Relaxed structures: BiSbSeTe2

In BiSbSeTe2, one Sb atom in 7 was replaced by Zn, Ge or Pb. All runs used one cell of 35 atoms, in which the atoms and the lattice relaxed.

Zn substituting for Sb in BiSbSeTe2 (R3m), 1 in 7, relaxed in PBE+D3(BJ) (Quantum ESPRESSO):
{"group": "R3", "cell": {"a": 11.14, "c": 29.312}, "sites": [["Bi", "3a", 0, 0, 0.8235], ["Bi", "9b", 0.0432, 0.2369, 0.4891], ["Bi", "9b", 0.1434, 0.7144, 0.8226], ["Sb", "9b", 0.0516, 0.2412, 0.6996], ["Sb", "9b", 0.1413, 0.7158, 0.033], ["Se", "3a", 0, 0, 0.4275], ["Se", "9b", 0.0455, 0.2251, 0.0909], ["Se", "9b", 0.1421, 0.7142, 0.4271], ["Te", "3a", 0, 0, 0.2189], ["Te", "3a", 0, 0, 0.6412], ["Te", "9b", 0.0475, 0.2384, 0.8854], ["Te", "9b", 0.0478, 0.2393, 0.3077], ["Te", "9b", 0.1408, 0.7103, 0.2179], ["Te", "9b", 0.1511, 0.7116, 0.6452], ["Zn", "3a", 0, 0, 0.0332]]}

Ge substituting for Sb in BiSbSeTe2 (R3m), 1 in 7, relaxed in PBE+D3(BJ) (Quantum ESPRESSO):
{"group": "R3", "cell": {"a": 11.157, "c": 29.491}, "sites": [["Bi", "3a", 0, 0, 0.748], ["Bi", "9b", 0.0468, 0.8093, 0.4155], ["Bi", "9b", 0.1416, 0.4294, 0.7486], ["Ge", "3a", 0, 0, 0.5412], ["Sb", "9b", 0.0499, 0.809, 0.2048], ["Sb", "9b", 0.1427, 0.4263, 0.5382], ["Se", "3a", 0, 0, 0.1445], ["Se", "9b", 0.0476, 0.8097, 0.8113], ["Se", "9b", 0.1416, 0.427, 0.1441], ["Te", "3a", 0, 0, 0.3534], ["Te", "3a", 0, 0, 0.9297], ["Te", "9b", 0.0466, 0.8128, 0.5959], ["Te", "9b", 0.0474, 0.809, 0.0198], ["Te", "9b", 0.1428, 0.428, 0.3532], ["Te", "9b", 0.143, 0.4284, 0.9297]]}

Pb substituting for Sb in BiSbSeTe2 (R3m), 1 in 7, relaxed in PBE+D3(BJ) (Quantum ESPRESSO):
{"group": "R3", "cell": {"a": 11.213, "c": 29.539}, "sites": [["Bi", "3a", 0, 0, 0.8233], ["Bi", "9b", 0.0485, 0.2376, 0.4896], ["Bi", "9b", 0.1428, 0.7142, 0.823], ["Pb", "3a", 0, 0, 0.0336], ["Sb", "9b", 0.0499, 0.2387, 0.6997], ["Sb", "9b", 0.1406, 0.7119, 0.0329], ["Se", "3a", 0, 0, 0.4272], ["Se", "9b", 0.0489, 0.2434, 0.0951], ["Se", "9b", 0.1427, 0.7126, 0.4269], ["Te", "3a", 0, 0, 0.2178], ["Te", "3a", 0, 0, 0.6421], ["Te", "9b", 0.0448, 0.2372, 0.3086], ["Te", "9b", 0.0473, 0.2377, 0.8847], ["Te", "9b", 0.1342, 0.7161, 0.6403], ["Te", "9b", 0.1454, 0.7176, 0.2179]]}
